Relaxed structures: Pd15AuSn4

One point defect at a time was put into Pd15AuSn4: Pd vacancy (site 1 of 6); Pd-on-Sn antisite (site 2 of 2). The perfect cell has 40 atoms. Its lattice was held, and the atoms relaxed.

Pd15AuSn4 (P4/mmm), relaxed in r2SCAN:
{"group": "P4/mmm", "cell": {"a": 4.002, "c": 19.893}, "sites": [["Au", "1c", 0.5, 0.5, 0], ["Pd", "1a", 0, 0, 0], ["Pd", "2e", 0, 0.5, 0.5], ["Pd", "2g", 0, 0, 0.2], ["Pd", "2g", 0, 0, 0.3995], ["Pd", "4i", 0, 0.5, 0.1002], ["Pd", "4i", 0, 0.5, 0.2989], ["Sn", "2h", 0.5, 0.5, 0.1967], ["Sn", "2h", 0.5, 0.5, 0.3992]]}

Pd15AuSn4 (P4/mmm), relaxed in PBEsol:
{"group": "P4/mmm", "cell": {"a": 3.971, "c": 19.759}, "sites": [["Au", "1c", 0.5, 0.5, 0], ["Pd", "1a", 0, 0, 0], ["Pd", "2e", 0, 0.5, 0.5], ["Pd", "2g", 0, 0, 0.1997], ["Pd", "2g", 0, 0, 0.3995], ["Pd", "4i", 0, 0.5, 0.0995], ["Pd", "4i", 0, 0.5, 0.2988], ["Sn", "2h", 0.5, 0.5, 0.1966], ["Sn", "2h", 0.5, 0.5, 0.3992]]}

A neutral Pd vacancy (site 1 of 6) in Pd15AuSn4 (P4/mmm), 40-atom cell, relaxed in r2SCAN:
{"group": "I4/mmm", "cell": {"a": 5.659, "c": 39.785}, "sites": [["Au", "4c", 0, 0.5, 0], ["Pd", "2b", 0, 0, 0.5], ["Pd", "4e", 0, 0, 0.0985], ["Pd", "4e", 0, 0, 0.1993], ["Pd", "4e", 0, 0, 0.3007], ["Pd", "4e", 0, 0, 0.4016], ["Pd", "8f", 0.25, 0.25, 0.25], ["Pd", "16m", 0.2482, 0.2482, 0.0487], ["Pd", "16m", 0.2499, 0.2499, 0.3514], ["Sn", "8g", 0, 0.5, 0.0977], ["Sn", "8g", 0, 0.5, 0.1993]]}

A neutral Pd vacancy (site 1 of 6) in Pd15AuSn4 (P4/mmm), 40-atom cell, relaxed in PBEsol:
{"group": "I4/mmm", "cell": {"a": 5.616, "c": 39.518}, "sites": [["Au", "4c", 0, 0.5, 0], ["Pd", "2b", 0, 0, 0.5], ["Pd", "4e", 0, 0, 0.0983], ["Pd", "4e", 0, 0, 0.1992], ["Pd", "4e", 0, 0, 0.3007], ["Pd", "4e", 0, 0, 0.4018], ["Pd", "8f", 0.25, 0.25, 0.25], ["Pd", "16m", 0.2479, 0.2479, 0.0484], ["Pd", "16m", 0.2499, 0.2499, 0.3515], ["Sn", "8g", 0, 0.5, 0.0977], ["Sn", "8g", 0, 0.5, 0.1993]]}

A neutral Pd-on-Sn antisite (site 2 of 2) in Pd15AuSn4 (P4/mmm), 40-atom cell, relaxed in r2SCAN:
{"group": "I4mm", "cell": {"a": 5.659, "c": 39.785}, "sites": [["Au", "2a", 0, 0, 0.0005], ["Au", "2a", 0, 0, 0.5004], ["Pd", "2a", 0, 0, 0.1993], ["Pd", "4b", 0, 0.5, 0.0003], ["Pd", "4b", 0, 0.5, 0.1002], ["Pd", "4b", 0, 0.5, 0.1996], ["Pd", "4b", 0, 0.5, 0.2998], ["Pd", "4b", 0, 0.5, 0.3999], ["Pd", "8c", 0.2498, 0.2498, 0.2495], ["Pd", "8c", 0.2498, 0.2498, 0.0506], ["Pd", "8c", 0.2499, 0.2499, 0.95], ["Pd", "8c", 0.2499, 0.2499, 0.6497], ["Pd", "8c", 0.2499, 0.2499, 0.85], ["Sn", "2a", 0, 0, 0.0998], ["Sn", "2a", 0, 0, 0.2992], ["Sn", "2a", 0, 0, 0.4014], ["Sn", "2a", 0, 0, 0.5994], ["Sn", "2a", 0, 0, 0.6998], ["Sn", "2a", 0, 0, 0.7993], ["Sn", "2a", 0, 0, 0.9012]]}

A neutral Pd-on-Sn antisite (site 2 of 2) in Pd15AuSn4 (P4/mmm), 40-atom cell, relaxed in PBEsol:
{"group": "I4mm", "cell": {"a": 5.616, "c": 39.518}, "sites": [["Au", "2a", 0, 0, 0.0005], ["Au", "2a", 0, 0, 0.5004], ["Pd", "2a", 0, 0, 0.1993], ["Pd", "4b", 0, 0.5, 0.0003], ["Pd", "4b", 0, 0.5, 0.1], ["Pd", "4b", 0, 0.5, 0.1996], ["Pd", "4b", 0, 0.5, 0.2998], ["Pd", "4b", 0, 0.5, 0.4002], ["Pd", "8c", 0.2492, 0.2492, 0.2493], ["Pd", "8c", 0.2494, 0.2494, 0.1498], ["Pd", "8c", 0.2498, 0.2498, 0.8501], ["Pd", "8c", 0.2498, 0.2498, 0.9504], ["Pd", "8c", 0.2499, 0.2499, 0.0503], ["Sn", "2a", 0, 0, 0.0997], ["Sn", "2a", 0, 0, 0.2993], ["Sn", "2a", 0, 0, 0.4013], ["Sn", "2a", 0, 0, 0.5995], ["Sn", "2a", 0, 0, 0.6997], ["Sn", "2a", 0, 0, 0.7991], ["Sn", "2a", 0, 0, 0.9013]]}
